Computed properties of Y5Ga (P4/mmm)

Y5Ga was derived from Y5Zn (P4/mmm) by replacing Zn by Ga.

How was it computed?
Structure relaxed by r2SCAN in a DFT program. Relaxed separately: PBEsol.

Computing times, on virtual CPUs of a shared Intel Xeon server
Method | k-points | One run
r2SCAN | 10×10×3 | 75 s on 1 CPU
PBEsol | 10×10×3 | 28 s on 1 CPU
HSE06 | 8×8×3 | 95 s on 4 CPUs
One run is the wall time to compute the 6-atom cell from scratch, at fixed geometry with those k-points, plus any analysis of its bands, orbitals and charges, which differs between methods.

The plasma energy is the unscreened one, from the bands' slopes on the Fermi surface, which was sampled on a fine grid of its own, and not on the k-mesh. It is not the plasmon's energy, which is shifted by transitions between bands. Among metals that have been measured, Drude fits to optical data mostly come within 10% of such values for simple and noble metals. They are up to about 40% lower for transition metals and their compounds, and lower still for strongly correlated ones. The mean over directions is a root mean square. The resistivity is only the part that phonons cause in a perfect, ordered crystal, by the Boltzmann equation with harmonic phonons and no thermal expansion. In tests, half of 74 compounds measured 1.1 to 2 times r2SCAN's value, or 1.2 to 2.1 times PBEsol's, in part from their defects. A quarter measured more, carbides often several times as much, and a few about a third less than was computed. With a mean free path under about 3 nm a real metal's resistivity begins to saturate. That is left out, and may be why PBEsol puts titanium's and vanadium's about 25% high. Vanadium's is 60% high in r2SCAN, which makes its coupling too strong. The mean over directions is the inverse of the mean conductivity, and is near a polycrystal's value.

Where are the atoms?
The crystal is tetragonal (P4/mmm). Its primitive cell in POSCAR format:
Y5Ga
1.0
3.5592 0 0
0 3.5592 0
0 0 14.2054
Ga Y
1 5
Direct
0.5 0.5 0.5
0 0 0
0 0 0.3736
0 0 0.6264
0.5 0.5 0.1827
0.5 0.5 0.8173

What does the calculation predict?
Formation energy (eV/atom): r2SCAN gives −0.202, PBEsol gives −0.196
Volume per atom (Å³): r2SCAN gives 29.99, PBEsol gives 28.14
Resistivity from phonons at 300 K (mean over directions), in μΩ cm: r2SCAN gives 114, PBEsol gives 80
Drude plasma energy (mean over directions), in eV: r2SCAN gives 2.84, PBEsol gives 3.04

It has no band gap in r2SCAN, and the states at the Fermi level are mainly Y d. It has none in HSE06 either.

What is known of its stability?
At 0 K, r2SCAN finds no imaginary vibration in a supercell of 192 atoms.